Relaxed structures: WNbO4

The amount of N in WNbO4 was varied, by putting it in place of one O atom (next to 1 Nb and 2 W) in cells of 24, 12 and 6 atoms. In each cell the atoms and the lattice relaxed.

N substituting for O (next to 1 Nb and 2 W) in WNbO4 (Cmmm), 6.25% N, relaxed in PBEsol (VASP) (doubtful: the cells may differ in a second way, such as a distortion that only some of them made, so their differences needn't come from the stated change):
{"group": "Imm2", "cell": {"a": 6.924, "b": 11.312, "c": 6.993}, "sites": [["N", "2b", 0, 0.5, 0.715], ["Nb", "2a", 0, 0, 0.9991], ["Nb", "2b", 0, 0.5, 0.9942], ["Nb", "4d", 0, 0.2494, 0.0018], ["O", "2a", 0, 0, 0.2813], ["O", "2a", 0, 0, 0.7192], ["O", "2b", 0, 0.5, 0.2859], ["O", "4d", 0, 0.2445, 0.2972], ["O", "4d", 0, 0.2485, 0.7], ["O", "8e", 0.2162, 0.3743, 0.0046], ["O", "8e", 0.2166, 0.1269, 0.9957], ["W", "4d", 0, 0.1142, 0.5001], ["W", "4d", 0, 0.3868, 0.5029]]}

N substituting for O (next to 1 Nb and 2 W) in WNbO4 (Cmmm), 12.5% N, relaxed in PBEsol (VASP) (doubtful: the cells may differ in a second way, such as a distortion that only some of them made, so their differences needn't come from the stated change):
12
Lattice="0 0 5.7108 3.4525 -3.4855 2.8554 3.4525 3.4855 2.8554" pbc="T T T"
O 1.484 -0.004 1.415
Nb 3.452 -3.449 2.855
O 3.452 -1.424 2.855
O 3.452 1.389 2.855
O 1.484 -0.004 4.296
W 3.452 0.025 4.426
O 3.452 -1.491 5.711
N 3.452 1.501 5.711
Nb 3.452 3.441 5.711
W 3.452 0.025 6.995
O 5.421 -0.004 7.126
O 5.421 -0.004 10.007

N substituting for O (next to 1 Nb and 2 W) in WNbO4 (Cmmm), 25% N, relaxed in PBEsol (VASP):
6
Lattice="0 0 2.8841 3.453 -3.4484 0 3.453 3.4484 0" pbc="T T T"
O 3.453 -1.393 0
N 3.453 1.393 0
Nb 3.453 3.408 0
O 1.464 -0.004 1.442
W 3.453 0.048 1.442
O 5.442 -0.004 1.442
